Relaxed structures: HfTaN

The Ta and Hf atoms of HfTaN were arranged in different patterns on the sites that they share. All patterns used one cell of 12 atoms with 8 of these sites, and the atoms and the lattice relaxed.

HfTaN (Pm), Pm order with 50% unlike pairs, relaxed in r2SCAN (VASP):
{"group": "Pm", "cell": {"a": 5.558, "b": 3.075, "c": 9.929, "beta": 90.23}, "sites": [["Hf", "1a", 0.3453, 0, 0.6187], ["Hf", "1b", 0.1611, 0.5, 0.8756], ["Hf", "1b", 0.8395, 0.5, 0.1306], ["Hf", "1b", 0.8441, 0.5, 0.6256], ["N", "1a", 0.997, 0, 0.4927], ["N", "1a", 0.9998, 0, 0.0031], ["N", "1b", 0.4935, 0.5, 0.2517], ["N", "1b", 0.504, 0.5, 0.7526], ["Ta", "1a", 0.3415, 0, 0.1211], ["Ta", "1a", 0.6576, 0, 0.378], ["Ta", "1a", 0.658, 0, 0.8815], ["Ta", "1b", 0.1586, 0.5, 0.3688]]}

HfTaN (Pm), Pm order with 50% unlike pairs, relaxed in PBEsol (VASP):
{"group": "Pm", "cell": {"a": 5.509, "b": 3.063, "c": 9.887, "beta": 90.45}, "sites": [["Hf", "1a", 0.3453, 0, 0.619], ["Hf", "1b", 0.1629, 0.5, 0.8756], ["Hf", "1b", 0.8379, 0.5, 0.1304], ["Hf", "1b", 0.8439, 0.5, 0.6254], ["N", "1a", 0.9975, 0, 0.4925], ["N", "1a", 0.9994, 0, 0.0028], ["N", "1b", 0.4926, 0.5, 0.2519], ["N", "1b", 0.5051, 0.5, 0.753], ["Ta", "1a", 0.3392, 0, 0.1222], ["Ta", "1a", 0.6576, 0, 0.3772], ["Ta", "1a", 0.6601, 0, 0.8806], ["Ta", "1b", 0.1585, 0.5, 0.3693]]}

HfTaN (Pmn21), Pmn21 order with 50% unlike pairs, relaxed in r2SCAN (VASP):
{"group": "Pmn2_1", "cell": {"a": 3.071, "b": 5.563, "c": 4.961}, "sites": [["Hf", "2a", 0, 0.0939, 0.7634], ["N", "2a", 0, 0.7434, 0.0056], ["Ta", "2a", 0, 0.4109, 0.248]]}

HfTaN (Pmn21), Pmn21 order with 50% unlike pairs, relaxed in PBEsol (VASP):
{"group": "Pmn2_1", "cell": {"a": 3.058, "b": 5.52, "c": 4.939}, "sites": [["Hf", "2a", 0, 0.0931, 0.7632], ["N", "2a", 0, 0.743, 0.0045], ["Ta", "2a", 0, 0.4117, 0.2494]]}

HfTaN (Pmn21), Pmn21 order with 42% unlike pairs, relaxed in PBEsol (VASP):
{"group": "Pmn2_1", "cell": {"a": 3.063, "b": 9.906, "c": 5.5}, "sites": [["Hf", "2a", 0, 0.2483, 0.3414], ["Hf", "2a", 0, 0.4978, 0.6533], ["N", "2a", 0, 0.369, 0.9969], ["N", "2a", 0, 0.8802, 0.0055], ["Ta", "2a", 0, 0.7573, 0.3426], ["Ta", "2a", 0, 0.996, 0.6639]]}

HfTaN (Pm), Pm order with 42% unlike pairs, relaxed in r2SCAN (VASP):
{"group": "Pm", "cell": {"a": 5.551, "b": 3.077, "c": 9.936, "beta": 90.36}, "sites": [["Hf", "1a", 0.6556, 0, 0.8811], ["Hf", "1b", 0.1597, 0.5, 0.8764], ["Hf", "1b", 0.8413, 0.5, 0.6265], ["Hf", "1b", 0.8413, 0.5, 0.135], ["N", "1a", 0.0013, 0, 0.4977], ["N", "1a", 0.0033, 0, 0.0076], ["N", "1b", 0.4936, 0.5, 0.2581], ["N", "1b", 0.4979, 0.5, 0.7473], ["Ta", "1a", 0.3401, 0, 0.1274], ["Ta", "1a", 0.3414, 0, 0.6194], ["Ta", "1a", 0.6562, 0, 0.3836], ["Ta", "1b", 0.1609, 0.5, 0.3738]]}

HfTaN (Pm), Pm order with 42% unlike pairs, relaxed in PBEsol (VASP):
{"group": "Pm", "cell": {"a": 5.502, "b": 3.067, "c": 9.89, "beta": 90.54}, "sites": [["Hf", "1a", 0.6566, 0, 0.8809], ["Hf", "1b", 0.1609, 0.5, 0.8765], ["Hf", "1b", 0.8402, 0.5, 0.135], ["Hf", "1b", 0.8403, 0.5, 0.6262], ["N", "1a", 0.0019, 0, 0.4976], ["N", "1a", 0.0034, 0, 0.0073], ["N", "1b", 0.494, 0.5, 0.2577], ["N", "1b", 0.4977, 0.5, 0.7471], ["Ta", "1a", 0.3386, 0, 0.1285], ["Ta", "1a", 0.3406, 0, 0.6198], ["Ta", "1a", 0.6569, 0, 0.383], ["Ta", "1b", 0.1616, 0.5, 0.3745]]}
